Computed properties of Ti2CSb (P63/mmc)

The starting structure is a calculated one, made by putting other elements into a structure from the Materials Project or the Crystallography Open Database and relaxing it with the learned potential PET-OMat.

How was it computed?
The geometry is from r2SCAN (our DFT code, 500 eV cutoff) under symmetry constraints. Single-point runs followed with the hybrid HSE06 (our DFT code). Values from PBEsol (our DFT code) follow a separate relaxation.

Computing times, on virtual CPUs of a shared AMD EPYC server
Method | k-points | One run
r2SCAN (our DFT code) | 12×12×3 | 38 s on 1 CPU
r2SCAN (VASP) | 12×12×3 | not given
PBEsol (our DFT code) | 12×12×3 | 22 s on 1 CPU
r2SCAN (our DFT code, second run) | 12×12×3 | 19 s on 1 CPU
HSE06 (our DFT code) | 11×11×3 | 38 s on 6 CPUs
One run is the wall time to compute the 8-atom cell from scratch, at fixed geometry with those k-points, plus any analysis of its bands, orbitals and charges, which differs between methods.

The formation energy's elemental references include diamond-cubic C. HSE06 tends to make a metal's bands too wide and its moments too large, so a GGA is often nearer to measurement. The density of states is a broadened average over interpolated bands, and can be 20% or more from the value at the Fermi level itself.

Where are the atoms?
The crystal is hexagonal (P63/mmc). Its primitive cell in fractional coordinates:
a, b, c = 3.239, 3.239, 13.142 Å; α, β, γ = 90°, 90°, 120°
C 0 0 0
C 0 0 0.5
Ti 0.3333 0.6667 0.5824
Ti 0.6667 0.3333 0.4176
Ti 0.6667 0.3333 0.0824
Ti 0.3333 0.6667 0.9176
Sb 0.3333 0.6667 0.25
Sb 0.6667 0.3333 0.75

What does the calculation predict?
Property | Method and value
Formation energy (eV/atom) | r2SCAN gives −0.807, PBEsol gives −0.787
Volume per atom (Å³) | r2SCAN gives 14.92, PBEsol gives 14.54
Bulk modulus (GPa) | PBEsol gives 152
Density of states at E_F (states/eV per atom) | r2SCAN gives 0.66, HSE06 gives 0.55, PBEsol gives 0.67
Shear modulus (GPa) | PBEsol gives 63
Debye temperature from elasticity (K) | PBEsol gives 423

It has no band gap in r2SCAN, and the states at the Fermi level are mainly Ti d. It has none in HSE06 either.

What is known of its stability?
At 0 K, PBEsol finds no imaginary vibration at the zone centre.